Computed properties of YRh2Zn2 (P4/mbm)

The starting structure is a calculated one from the Alexandria database (agm003029634).

Method
We optimised the atoms and lattice with plane-wave r2SCAN in our DFT code, keeping the symmetry. We then ran the hybrid HISS (our DFT code) on the result. For comparison we relaxed it with PBEsol (our DFT code) and the machine-learned potential MACE-MPA-0.

Computing times, on virtual CPUs of a shared AMD EPYC server
Method | k-points | One run
r2SCAN (our DFT code) | 4×4×10 | 58 s on 1 CPU
r2SCAN (VASP) | 4×4×10 | not given
PBEsol (our DFT code) | 4×4×10 | 29 s on 1 CPU
r2SCAN+D3(BJ)-ATM (our DFT code) | 4×4×10 | 33 s on 1 CPU
HSE06 (our DFT code) | 4×4×10 | 1.7 min on 4 CPUs
HISS (our DFT code) | 4×4×10 | 85 s on 4 CPUs
MACE-MPA-0 | n/a | under 1 s on 1 CPU
One run is the wall time to compute the 10-atom cell from scratch, at fixed geometry with those k-points, plus any analysis of its bands, orbitals and charges, which differs between methods.

HISS tends to make a metal's bands too wide and its moments too large, so a GGA is often nearer to measurement. HISS is a doubly range-separated hybrid on PBE, with exact exchange only at middle range. The density of states is a broadened average over interpolated bands, and can be 20% or more from the value at the Fermi level itself.

Properties
Property | r2SCAN | PBEsol | MACE-MPA-0 | HISS
Formation energy (eV/atom) | −0.577 | −0.521 | −0.512 | n/a
Volume per atom (Å³) | 15.98 | 15.66 | 16.35 | n/a
Bulk modulus (GPa) | n/a | 146 | 127 | n/a
Density of states at E_F (states/eV per atom) | 0.29 | 0.32 | n/a | 0.22
Shear modulus (GPa) | n/a | 59 | 42 | n/a
Debye temperature from elasticity (K) | n/a | 341 | 291 | n/a

It has no band gap in r2SCAN. It has none in HSE06 or HISS either.

Stability
At 0 K, MACE-MPA-0 finds it unstable, with imaginary vibration in a supercell of 40 atoms (down to 61i cm⁻¹).

Structure
{"space_group": "P4/mbm (No. 127)", "abc_angstrom": [7.22, 7.22, 3.065], "angles": [90, 90, 90], "sites": [["Zn", "4g", 0.1195, 0.3805, 0], ["Y", "2a", 0, 0, 0], ["Rh", "4h", 0.324, 0.176, 0.5]]}